Relaxed structures from a DFT study of Be on Ge's site in GeTe (R3m)

They can include metastable forms and reference structures, such as a clean host or a free molecule. Learned potentials proposed many of the starting structures, and made any amorphous part.

A periodic cell (BeGe24Te25, charge -1, net moment 1 μB), relaxed in DD-RSH-CAM:
50
Lattice="0 0 -10.8076 10.4285 6.0209 -3.6025 0 -12.0418 -3.6025" pbc="T T T"
Ge 8.34 -4.849 -14.501
Ge 10.404 -1.198 -14.46
Te 0.041 -9.681 -13.018
Te 2.104 -6.046 -12.976
Te 4.175 -2.4 -12.969
Te 8.342 -2.404 -12.951
Te 8.409 4.852 -13.013
Te 6.272 -6.026 -12.933
Te 6.272 1.226 -12.947
Ge 4.186 0.032 -10.982
Ge 4.162 -7.237 -10.897
Ge 6.286 -3.662 -10.857
Ge 2.037 -3.594 -10.919
Ge 10.406 -3.605 -10.899
Ge 8.309 -0.001 -10.885
Ge 10.402 3.622 -10.9
Ge 6.239 3.598 -10.845
Be 0.028 0.011 -9.859
Te 0.015 -4.81 -9.382
Te 4.17 -4.808 -9.354
Te 2.072 -1.151 -9.416
Te 6.249 -1.18 -9.377
Te 4.183 2.412 -9.359
Te 2.094 -8.43 -9.331
Te 8.338 -4.806 -9.326
Te 8.349 2.42 -9.331
Ge 6.251 -6.013 -7.362
Ge 2.094 -6.051 -7.27
Ge 8.337 -2.467 -7.314
Ge 4.169 -2.439 -7.255
Ge 2.103 1.209 -7.261
Ge 6.247 1.194 -7.295
Ge 10.403 1.246 -7.254
Ge 8.346 4.817 -7.277
Te 0.012 -7.233 -5.768
Te 6.274 -3.608 -5.774
Te 0.011 0.002 -5.753
Te 6.284 3.624 -5.754
Te 4.2 -7.226 -5.74
Te 2.092 -3.621 -5.747
Te 4.18 0.002 -5.728
Te 8.351 -0.009 -5.75
Ge 2.123 -8.438 -3.776
Ge 8.35 2.395 -3.761
Ge 4.154 -4.852 -3.679
Ge 2.084 -1.232 -3.693
Ge 6.237 -1.189 -3.665
Ge 4.113 2.372 -3.659
Te 2.065 1.19 -2.161
Te 0.008 -2.422 -2.126

A periodic cell (BeGe24Te25, charge -2), relaxed in DD-RSH-CAM:
50
Lattice="0 0 -10.8076 10.4285 6.0209 -3.6025 0 -12.0418 -3.6025" pbc="T T T"
Be 10.206 -5.885 -17.666
Te 8.371 -7.178 -16.537
Ge 6.248 -8.397 -14.49
Ge 8.355 -4.838 -14.485
Ge 10.378 -1.214 -14.491
Te 0.009 -9.649 -12.973
Te 4.185 -9.615 -12.969
Te 2.1 -6.037 -12.968
Te 6.285 1.239 -12.992
Te 6.279 -5.995 -12.941
Te 8.342 -2.401 -12.95
Te 4.358 -2.485 -12.816
Ge 2.061 -10.837 -10.931
Ge 4.146 -7.217 -10.898
Ge 2.026 -3.564 -10.931
Ge 4.122 0.016 -10.941
Ge 8.304 0.019 -10.901
Ge 10.414 3.643 -10.929
Ge 8.363 -7.166 -10.792
Ge 6.417 -3.745 -10.795
Ge 10.402 -3.681 -10.773
Te 1.853 -1.033 -9.631
Te 2.09 -8.431 -9.369
Te 6.288 -8.403 -9.377
Te 0.02 -4.793 -9.377
Te 4.19 -4.78 -9.403
Te 6.292 -1.225 -9.38
Te 8.374 2.444 -9.371
Te 8.844 -5.083 -8.9
Ge 6.268 -5.981 -7.356
Ge 4.142 -9.64 -7.307
Ge 2.078 -6.033 -7.303
Ge 4.106 -2.392 -7.343
Ge 8.316 -2.427 -7.317
Ge 6.24 1.189 -7.321
Ge 10.415 1.237 -7.268
Te 0.015 -7.227 -5.786
Te 4.208 -7.201 -5.769
Te 2.104 -3.599 -5.771
Te 6.213 -3.563 -5.825
Te 0.05 -0.001 -5.756
Te 4.183 0.019 -5.789
Te 8.352 0.016 -5.757
Ge 2.065 -8.442 -3.709
Ge 4.147 -4.828 -3.671
Ge 6.264 -1.21 -3.671
Ge 8.337 2.442 -3.712
Ge 2.202 -1.306 -3.633
Te 0.066 -2.44 -2.163
Te 2.173 1.171 -2.179
